Relaxed structures: Co2PtNi3Al6

The outermost plane of Co on both faces of a (100) film of Co2PtNi3Al6 was replaced by Cu, Ru or Ir. The film has 24 atoms in its cell. They relaxed, at the in-plane lattice that an earlier step gave it.

A (100) film of Co2PtNi3Al6, about 12 Å thick ({102} on the underlying tetragonal axes), spin-polarized, relaxed in PBEsol:
24
Lattice="2.9119 0 0 0 8.1411 0 0 0 23.3941" pbc="T T F"
Al 1.456 6.07 6.398
Al 1.456 2.055 6.513
Ni 0 0.001 6.738
Co 0 4.061 6.731
Al 1.456 3.974 8.604
Al 1.456 0.091 8.661
Ni 0 2.024 8.672
Pt 0 6.113 8.691
Ni 0 4.058 10.621
Co 0 0.023 10.685
Al 1.456 2.025 10.701
Al 1.456 6.15 10.798
Al 1.456 4.078 12.597
Al 1.456 0.062 12.693
Co 0 2.064 12.709
Ni 0 6.17 12.773
Ni 0 0.063 14.722
Al 1.456 1.996 14.733
Pt 0 4.116 14.703
Al 1.456 6.254 14.79
Ni 0 2.086 16.656
Co 0 6.167 16.663
Al 1.456 0.032 16.881
Al 1.456 4.159 16.996

A (100) film of Co2PtNi3Al6, about 12 Å thick ({102} on the underlying tetragonal axes), spin-polarized, relaxed in r2SCAN (doubtful):
24
Lattice="2.9119 0 0 0 8.1411 0 0 0 23.3941" pbc="T T F"
Al 1.456 6.063 6.393
Al 1.456 1.967 6.545
Co 0 4.016 6.615
Ni 0 8.095 6.738
Al 1.456 3.934 8.555
Al 1.456 0.044 8.669
Ni 0 1.994 8.657
Pt 0 6.048 8.672
Ni 0 4.043 10.604
Al 1.456 2.008 10.697
Co 0 8.135 10.683
Al 1.456 6.136 10.796
Al 1.456 4.092 12.599
Al 1.456 0.079 12.697
Co 0 2.093 12.711
Ni 0 6.185 12.791
Ni 0 0.093 14.737
Al 1.456 2.043 14.725
Pt 0 4.18 14.722
Al 1.456 6.294 14.839
Ni 0 2.133 16.656
Al 1.456 0.12 16.849
Co 0 6.212 16.779
Al 1.456 4.165 17.001

A (100) film of Co2PtNi3Al6, about 12 Å thick ({102} on the underlying tetragonal axes), with Cu for the outermost Co, spin-polarized, relaxed in PBEsol:
24
Lattice="2.9119 0 0 0 8.1411 0 0 0 23.5994" pbc="T T F"
Al 1.456 6.204 6.481
Cu 0 4.081 6.575
Al 1.456 1.944 6.661
Ni 0 8.139 6.881
Al 1.456 3.943 8.673
Al 1.456 0.055 8.81
Ni 0 2.007 8.778
Pt 0 6.05 8.776
Ni 0 4.037 10.707
Al 1.456 2.008 10.791
Co 0 8.135 10.827
Al 1.456 6.133 10.904
Al 1.456 4.095 12.695
Al 1.456 0.079 12.809
Co 0 2.093 12.772
Ni 0 6.191 12.892
Ni 0 0.08 14.822
Al 1.456 2.032 14.789
Pt 0 4.179 14.823
Al 1.456 6.285 14.926
Ni 0 2.089 16.718
Al 1.456 0.143 16.938
Cu 0 6.148 17.024
Al 1.456 4.025 17.118

A (100) film of Co2PtNi3Al6, about 12 Å thick ({102} on the underlying tetragonal axes), with Cu for the outermost Co, spin-polarized, relaxed in r2SCAN (doubtful):
24
Lattice="2.9119 0 0 0 8.1411 0 0 0 23.5994" pbc="T T F"
Al 1.456 6.188 6.481
Al 1.456 1.936 6.647
Cu 0 4.058 6.6
Ni 0 8.13 6.844
Al 1.456 3.938 8.683
Al 1.456 0.051 8.779
Ni 0 2.005 8.758
Pt 0 6.041 8.753
Ni 0 4.044 10.72
Al 1.456 2.006 10.794
Co 0 8.131 10.802
Al 1.456 6.131 10.89
Al 1.456 4.097 12.709
Al 1.456 0.081 12.805
Co 0 2.098 12.798
Ni 0 6.185 12.879
Ni 0 0.082 14.841
Al 1.456 2.036 14.821
Pt 0 4.187 14.847
Al 1.456 6.29 14.916
Ni 0 2.099 16.756
Al 1.456 0.151 16.952
Cu 0 6.171 16.999
Al 1.456 4.041 17.119

A (100) film of Co2PtNi3Al6, about 12 Å thick ({102} on the underlying tetragonal axes), with Ru for the outermost Co, spin-polarized, relaxed in PBEsol:
24
Lattice="2.9119 0 0 0 8.1411 0 0 0 23.5994" pbc="T T F"
Al 1.456 6.134 6.455
Al 1.456 1.994 6.554
Ru 0 4.061 6.724
Ni 0 0.003 6.854
Al 1.456 3.976 8.696
Al 1.456 0.086 8.781
Ni 0 2.011 8.77
Pt 0 6.126 8.802
Ni 0 4.056 10.72
Co 0 0.023 10.795
Al 1.456 2.025 10.8
Al 1.456 6.149 10.898
Al 1.456 4.079 12.702
Al 1.456 0.062 12.799
Co 0 2.064 12.804
Ni 0 6.172 12.879
Ni 0 0.076 14.829
Al 1.456 2.001 14.819
Pt 0 4.102 14.798
Al 1.456 6.252 14.903
Ni 0 2.084 16.745
Ru 0 6.167 16.876
Al 1.456 0.093 17.045
Al 1.456 4.094 17.144

A (100) film of Co2PtNi3Al6, about 12 Å thick ({102} on the underlying tetragonal axes), with Ru for the outermost Co, spin-polarized, relaxed in r2SCAN (doubtful):
24
Lattice="2.9119 0 0 0 8.1411 0 0 0 23.5994" pbc="T T F"
Al 1.456 6.096 6.452
Al 1.456 1.946 6.557
Ru 0 4.013 6.685
Ni 0 8.102 6.836
Al 1.456 3.945 8.667
Al 1.456 0.056 8.768
Ni 0 1.987 8.753
Pt 0 6.084 8.783
Ni 0 4.05 10.711
Co 0 0 10.781
Al 1.456 2.013 10.798
Al 1.456 6.138 10.893
Al 1.456 4.091 12.707
Al 1.456 0.074 12.801
Co 0 2.087 12.818
Ni 0 6.178 12.889
Ni 0 0.1 14.846
Al 1.456 2.031 14.832
Pt 0 4.144 14.816
Al 1.456 6.283 14.933
Ni 0 2.126 16.764
Ru 0 6.215 16.915
Al 1.456 0.141 17.042
Al 1.456 4.132 17.147

A (100) film of Co2PtNi3Al6, about 12 Å thick ({102} on the underlying tetragonal axes), with Ir for the outermost Co, spin-polarized, relaxed in PBEsol:
24
Lattice="2.9119 0 0 0 8.1411 0 0 0 23.5994" pbc="T T F"
Al 1.456 6.119 6.429
Al 1.456 1.952 6.532
Ir 0 4.028 6.724
Ni 0 8.111 6.847
Al 1.456 3.962 8.72
Al 1.456 0.081 8.775
Ni 0 1.993 8.764
Pt 0 6.123 8.8
Ni 0 4.054 10.719
Co 0 0.015 10.801
Al 1.456 2.019 10.795
Al 1.456 6.145 10.901
Al 1.456 4.083 12.698
Al 1.456 0.068 12.805
Co 0 2.072 12.798
Ni 0 6.174 12.881
Ni 0 0.094 14.836
Al 1.456 2.006 14.825
Pt 0 4.105 14.799
Al 1.456 6.266 14.879
Ni 0 2.117 16.753
Ir 0 6.2 16.875
Al 1.456 0.135 17.067
Al 1.456 4.109 17.17

A (100) film of Co2PtNi3Al6, about 12 Å thick ({102} on the underlying tetragonal axes), with Ir for the outermost Co, spin-polarized, relaxed in r2SCAN (doubtful):
24
Lattice="2.9119 0 0 0 8.1411 0 0 0 23.5994" pbc="T T F"
Al 1.456 6.095 6.415
Al 1.456 1.928 6.516
Ir 0 4 6.696
Ni 0 8.091 6.825
Ni 0 1.982 8.745
Al 1.456 3.948 8.695
Al 1.456 0.064 8.755
Pt 0 6.099 8.781
Ni 0 4.049 10.71
Al 1.456 2.011 10.795
Co 0 8.14 10.783
Al 1.456 6.137 10.894
Al 1.456 4.091 12.705
Al 1.456 0.076 12.805
Co 0 2.088 12.816
Ni 0 6.179 12.89
Al 1.456 2.023 14.844
Pt 0 4.129 14.818
Ni 0 0.105 14.854
Al 1.456 6.28 14.905
Ni 0 2.138 16.774
Ir 0 6.228 16.904
Al 1.456 0.159 17.083
Al 1.456 4.133 17.185
